Computed properties of Ru3IrRhCu2Al3 (Cm)

This crystal was modelled from Ru3Rh2Cu2Al3 (Cm; itself made from RuAl by substitution) by replacing 50% of the Rh by Ir in an ordered pattern.

The geometry is from r2SCAN (VASP, 500 eV cutoff) under symmetry constraints. Values from PBE (VASP) and the machine-learned potential SevenNet-0 follow a separate relaxation.

Computing times, on virtual CPUs of a shared server
Method | k-points | One run
r2SCAN (VASP) | 8×8×6 | not given
r2SCAN (GPAW) | 8×8×6 | 7.4 min on 8 CPUs
PBE (VASP) | 8×8×6 | not given
LAK (VASP) | 8×8×6 | not given
SevenNet-0 | n/a | under 1 s on 1 CPU
One run is the wall time to compute the 10-atom cell from scratch, at fixed geometry with those k-points, plus any analysis of its bands, orbitals and charges, which differs between methods.

The density of states is a broadened average over interpolated bands, and can be 20% or more from the value at the Fermi level itself. The k-mesh alone can make changes of about 3% in the density of states, so its trend here is hardly resolved.

data_Ru3IrRhCu2Al3
_symmetry_space_group_name_H-M 'Cm'
_symmetry_Int_Tables_number 8
_cell_length_a 12.608
_cell_length_b 4.198
_cell_length_c 5.132
_cell_angle_alpha 90
_cell_angle_beta 106
_cell_angle_gamma 90
loop_
_atom_site_label
_atom_site_fract_x
_atom_site_fract_y
_atom_site_fract_z
Al1 0.4016 0 0.6107
Al2 0.7984 0 0.1978
Al3 0.1982 0 0.7985
Cu1 0.9989 0 0.9961
Cu2 0.6003 0 0.3983
Ru1 0.9976 0 0.4896
Ru2 0.4027 0 0.1103
Ru3 0.8004 0 0.6998
Ir1 0.201 0 0.3015
Rh1 0.6009 0 0.8972

At 0 K, SevenNet-0 finds no imaginary vibration in a supercell of 80 atoms.

Property | Method and value
Formation energy (eV/atom) | r2SCAN gives −0.406, PBE gives −0.350, SevenNet-0 gives −0.366
Volume per atom (Å³) | r2SCAN gives 13.05, PBE gives 13.37, SevenNet-0 gives 13.59
Bulk modulus (GPa) | SevenNet-0 gives 194
Density of states within 0.4 eV of E_F (states/eV per atom) | r2SCAN gives 0.82, PBE gives 0.90

It has no band gap in r2SCAN.